Relaxed structures: Ge2Si5C

Films of Ge2Si5C with (010) faces were cut to different thicknesses. Each has the bulk's composition, and bare surfaces. Indices refer to the conventional cell of the ordered crystal (Cm). The in-plane lattice was held at the bulk's, and all atoms relaxed.

The (010) surface of Ge2Si5C (Cm), 3.7 Å film, relaxed in r2SCAN:
16
Lattice="8.8991 0.0014 0 -0.0138 9.2611 0 0 0 14.8313" pbc="T T F"
Ge 4.517 8.316 5.444
Si 7.293 4.2 5.778
Si 0.1 5.582 6.628
Si 4.398 6.514 7.003
Si 3.125 0.194 7.095
Ge 0.127 3.098 7.077
C 1.441 4.476 7.098
Si 5.648 0.038 7.416
Si 5.641 4.669 7.416
Si 3.118 4.824 7.736
C 1.434 9.106 7.733
Si 4.405 1.883 7.828
Ge 0.12 7.729 7.755
Si 0.107 0.952 8.204
Si 7.286 8.83 9.053
Ge 4.524 3.685 9.387

The (010) surface of Ge2Si5C (Cm), 3.7 Å film, relaxed in PBEsol:
16
Lattice="8.8598 0.0003 0 -0.0149 9.2626 0 0 0 14.8313" pbc="T T F"
Ge 4.504 8.302 5.43
Si 7.244 4.188 5.75
Si 0.084 5.591 6.611
Si 3.115 0.19 7.087
Ge 0.115 3.095 7.071
C 1.428 4.483 7.1
Si 4.399 6.545 7.051
Si 5.638 0.027 7.408
Si 5.63 4.658 7.423
Si 3.108 4.821 7.745
C 1.421 9.114 7.731
Si 4.406 1.913 7.78
Ge 0.108 7.726 7.76
Si 0.092 0.959 8.22
Si 7.236 8.819 9.082
Ge 4.511 3.671 9.401

The (010) surface of Ge2Si5C (Cm), 5.5 Å film, relaxed in r2SCAN (doubtful: the cells may differ in a second way, such as a distortion that only some of them made, so their differences needn't come from the stated change):
24
Lattice="8.8991 0.0014 0 -0.0138 9.2611 0 0 0 16.6627" pbc="T T F"
Si 6.116 0.044 6.132
Ge 0.475 2.849 6.174
Si 0.443 6.318 6.246
Si 7.819 4.614 6.522
Ge 4.346 7.761 6.713
Si 4.385 1.389 6.893
C 1.064 4.677 6.891
Si 2.563 0.012 7.003
C 1.276 0.06 8.331
Si 7.055 0.057 8.331
Si 0.082 1.586 8.331
Ge 4.305 3.239 8.331
Si 2.228 4.68 8.331
Si 6.251 4.686 8.331
Si 4.311 6.063 8.331
Ge 0.037 7.662 8.331
Si 2.563 0.012 9.66
Si 4.385 1.389 9.77
C 1.064 4.677 9.771
Ge 4.346 7.761 9.949
Si 7.819 4.614 10.141
Si 0.443 6.318 10.417
Si 6.116 0.044 10.531
Ge 0.475 2.849 10.488

The (010) surface of Ge2Si5C (Cm), 5.5 Å film, relaxed in PBEsol (doubtful: the cells may differ in a second way, such as a distortion that only some of them made, so their differences needn't come from the stated change):
24
Lattice="8.8598 0.0003 0 -0.0149 9.2626 0 0 0 16.6627" pbc="T T F"
Si 6.093 0.022 6.096
Ge 0.499 2.832 6.177
Si 0.491 6.338 6.243
Si 7.818 4.625 6.499
Ge 4.301 7.777 6.751
Si 4.385 1.363 6.94
C 1.065 4.672 6.89
Si 2.49 0.036 6.991
C 1.208 0.072 8.331
Si 6.955 0.05 8.331
Si 0.03 1.604 8.331
Ge 4.318 3.258 8.331
Si 2.221 4.673 8.331
Si 6.273 4.699 8.331
Si 4.306 6.035 8.331
Ge 0.007 7.647 8.331
Si 2.49 0.036 9.671
Si 4.385 1.363 9.723
C 1.065 4.672 9.772
Ge 4.301 7.777 9.912
Si 7.818 4.625 10.163
Si 0.491 6.338 10.42
Ge 0.499 2.832 10.486
Si 6.093 0.022 10.567

The (010) surface of Ge2Si5C (Cm), 7.3 Å film, relaxed in r2SCAN:
32
Lattice="8.8991 0.0014 0 -0.0138 9.2611 0 0 0 18.494" pbc="T T F"
Si 6.255 0.05 5.894
Si 7.173 4.663 6.035
Ge 4.41 7.898 6.692
Si 2.571 0.039 6.779
Si 4.455 1.296 6.771
Ge 0.164 3.266 6.796
Si 0.153 5.876 6.832
C 1.43 4.656 7.072
Si 7.195 0.034 8.16
Si 6.172 4.674 8.215
Si 0.21 1.422 8.332
Ge 4.412 3.049 8.323
Si 4.406 6.211 8.323
Ge 0.149 7.746 8.342
C 1.554 0.034 8.398
Si 2.601 4.66 8.466
Si 2.608 0.03 10.028
C 1.547 4.665 10.096
Si 4.413 1.58 10.171
Ge 0.155 3.116 10.152
Si 0.203 6.053 10.162
Ge 4.406 7.679 10.171
Si 6.179 0.043 10.279
Si 7.188 4.665 10.334
C 1.437 0.026 11.422
Si 0.16 1.245 11.662
Si 2.564 4.669 11.715
Si 4.448 5.926 11.723
Ge 0.157 7.897 11.698
Ge 4.417 3.268 11.802
Si 7.18 0.033 12.459
Si 6.248 4.681 12.6

The (010) surface of Ge2Si5C (Cm), 7.3 Å film, relaxed in PBEsol:
32
Lattice="8.8598 0.0003 0 -0.0149 9.2626 0 0 0 18.494" pbc="T T F"
Si 6.231 0.047 5.882
Si 7.132 4.66 6.027
Ge 4.393 7.896 6.721
Si 2.542 0.047 6.778
Si 4.453 1.285 6.82
Ge 0.163 3.258 6.805
Si 0.142 5.879 6.852
C 1.427 4.656 7.074
Si 7.14 0.036 8.142
Si 6.178 4.681 8.215
Si 0.2 1.413 8.342
Ge 4.409 3.072 8.335
Si 4.399 6.196 8.339
C 1.539 0.03 8.403
Ge 0.136 7.758 8.354
Si 2.585 4.663 8.479
Si 2.593 0.031 10.015
Ge 0.144 3.126 10.14
C 1.531 4.661 10.091
Si 4.406 1.565 10.155
Si 0.193 6.044 10.152
Ge 4.402 7.703 10.159
Si 6.185 0.05 10.279
Si 7.133 4.667 10.352
C 1.435 0.025 11.42
Si 0.149 1.248 11.642
Si 2.535 4.678 11.717
Si 4.446 5.917 11.674
Ge 0.155 7.889 11.689
Ge 4.4 3.265 11.773
Si 7.139 0.029 12.467
Si 6.223 4.678 12.612

The (010) surface of Ge2Si5C (Cm), 9.2 Å film, relaxed in r2SCAN:
40
Lattice="8.8991 0.0014 0 -0.0138 9.2611 0 0 0 20.3254" pbc="T T F"
Si 6.205 0.042 5.866
Si 7.202 4.664 5.952
Ge 4.377 7.896 6.716
Si 4.432 1.301 6.785
Ge 0.165 3.262 6.787
Si 0.169 5.883 6.798
Si 2.555 0.042 6.911
C 1.411 4.65 7.116
Si 7.191 0.019 8.134
Si 6.201 4.668 8.135
Ge 4.415 3.063 8.294
Si 4.412 6.188 8.301
Ge 0.161 7.729 8.335
Si 0.198 1.431 8.35
C 1.512 0.04 8.513
Si 2.618 4.658 8.481
Si 2.529 0.035 10.163
Si 6.026 0.033 10.163
Si 4.33 1.631 10.163
Ge 0.266 3.075 10.163
C 1.676 4.673 10.163
Si 7.364 4.671 10.163
Si 0.323 6.115 10.163
Ge 4.311 7.63 10.163
C 1.512 0.04 11.812
Si 2.618 4.658 11.845
Si 0.198 1.431 11.975
Ge 4.415 3.063 12.031
Si 4.412 6.188 12.024
Ge 0.161 7.729 11.991
Si 7.191 0.019 12.192
Si 6.201 4.668 12.19
C 1.411 4.65 13.209
Si 2.555 0.042 13.415
Si 4.432 1.301 13.54
Ge 0.165 3.262 13.538
Si 0.169 5.883 13.528
Ge 4.377 7.896 13.609
Si 7.202 4.664 14.373
Si 6.205 0.042 14.459

The (010) surface of Ge2Si5C (Cm), 9.2 Å film, relaxed in PBEsol:
40
Lattice="8.8598 0.0003 0 -0.0149 9.2626 0 0 0 20.3254" pbc="T T F"
Si 6.189 0.035 5.862
Si 7.155 4.662 5.937
Ge 4.362 7.896 6.739
Si 4.44 1.288 6.834
Ge 0.151 3.254 6.799
Si 0.151 5.888 6.811
Si 2.527 0.053 6.915
C 1.397 4.649 7.124
Si 7.137 0.015 8.128
Si 6.205 4.676 8.13
Ge 4.413 3.082 8.303
Si 4.405 6.176 8.309
Ge 0.155 7.736 8.344
Si 0.186 1.425 8.361
C 1.496 0.038 8.523
Si 2.605 4.66 8.485
Si 2.504 0.037 10.163
Si 5.994 0.034 10.163
Si 4.303 1.629 10.163
Ge 0.28 3.082 10.163
C 1.677 4.669 10.163
Si 7.343 4.678 10.163
Si 0.341 6.114 10.163
Ge 4.283 7.634 10.163
C 1.496 0.038 11.802
Si 2.605 4.66 11.84
Si 0.186 1.425 11.965
Ge 4.413 3.082 12.022
Si 4.405 6.176 12.016
Ge 0.155 7.736 11.981
Si 7.137 0.015 12.197
Si 6.205 4.676 12.195
C 1.397 4.649 13.202
Si 2.527 0.053 13.41
Si 4.44 1.288 13.491
Ge 0.151 3.254 13.527
Si 0.151 5.888 13.514
Ge 4.362 7.896 13.586
Si 7.155 4.662 14.388
Si 6.189 0.035 14.463
